Relaxed structures: InGaAl2N4

Biaxial strain was applied to InGaAl2N4 in the (001) plane. Positive strain is tensile. Indices refer to the conventional cell of the ordered crystal (Cm). The atoms and the rest of the lattice relaxed, so that the only stress is the imposed one.

InGaAl2N4 (Cm), -1.6% biaxial strain in the (001) plane, relaxed in PBE (Quantum ESPRESSO):
{"group": "Cm", "cell": {"a": 11.759, "b": 3.2, "c": 5.686, "beta": 116.89}, "sites": [["Al", "2a", 0.0002, 0.5, 0.1641], ["Al", "2a", 0.2546, 0.5, 0.0877], ["Ga", "2a", 0.2429, 0, 0.5755], ["In", "2a", 0.4999, 0.5, 0.6731], ["N", "2a", 0.0554, 0, 0.3666], ["N", "2a", 0.0756, 0.5, 0.937], ["N", "2a", 0.2982, 0.5, 0.457], ["N", "2a", 0.3132, 0, 0.979]]}

InGaAl2N4 (Cm), -0.8% biaxial strain in the (001) plane, relaxed in PBE (Quantum ESPRESSO):
{"group": "Cm", "cell": {"a": 11.854, "b": 3.226, "c": 5.672, "beta": 117.29}, "sites": [["Al", "2a", 0.0001, 0.5, 0.1637], ["Al", "2a", 0.2543, 0.5, 0.0875], ["Ga", "2a", 0.2431, 0, 0.5753], ["In", "2a", 0.4999, 0.5, 0.6723], ["N", "2a", 0.0558, 0, 0.3657], ["N", "2a", 0.0754, 0.5, 0.9362], ["N", "2a", 0.2983, 0.5, 0.4586], ["N", "2a", 0.3131, 0, 0.9808]]}

InGaAl2N4 (Cm), +0.8% biaxial strain in the (001) plane, relaxed in PBE (Quantum ESPRESSO):
{"group": "Cm", "cell": {"a": 12.022, "b": 3.278, "c": 5.643, "beta": 117.86}, "sites": [["Al", "2a", 0.0001, 0.5, 0.8374], ["Al", "2a", 0.2535, 0.5, 0.42], ["Ga", "2a", 0.2434, 0, 0.9119], ["In", "2a", 0.4999, 0.5, 0.3292], ["N", "2a", 0.0563, 0, 0.7489], ["N", "2a", 0.0751, 0.5, 0.2157], ["N", "2a", 0.2986, 0.5, 0.1352], ["N", "2a", 0.313, 0, 0.6417]]}

InGaAl2N4 (Cm), +1.6% biaxial strain in the (001) plane, relaxed in PBE (Quantum ESPRESSO):
{"group": "Cm", "cell": {"a": 11.994, "b": 3.305, "c": 5.629, "beta": 117.14}, "sites": [["Al", "2a", 0.0001, 0.5, 0.8378], ["Al", "2a", 0.2532, 0.5, 0.4195], ["Ga", "2a", 0.2435, 0, 0.9124], ["In", "2a", 0.4999, 0.5, 0.3299], ["N", "2a", 0.0566, 0, 0.7503], ["N", "2a", 0.075, 0.5, 0.2163], ["N", "2a", 0.2988, 0.5, 0.1338], ["N", "2a", 0.313, 0, 0.6399]]}

InGaAl2N4 (Cm), +1.6% biaxial strain in the (001) plane, other dimensions held, relaxed in PBE (Quantum ESPRESSO):
{"group": "Cm", "cell": {"a": 12.11, "b": 3.305, "c": 5.677, "beta": 117.78}, "sites": [["Al", "2a", 0.0002, 0.5, 0.8375], ["Al", "2a", 0.2531, 0.5, 0.4193], ["Ga", "2a", 0.2435, 0, 0.9123], ["In", "2a", 0.5, 0.5, 0.3293], ["N", "2a", 0.0566, 0, 0.7493], ["N", "2a", 0.0748, 0.5, 0.2158], ["N", "2a", 0.2988, 0.5, 0.1354], ["N", "2a", 0.313, 0, 0.6411]]}
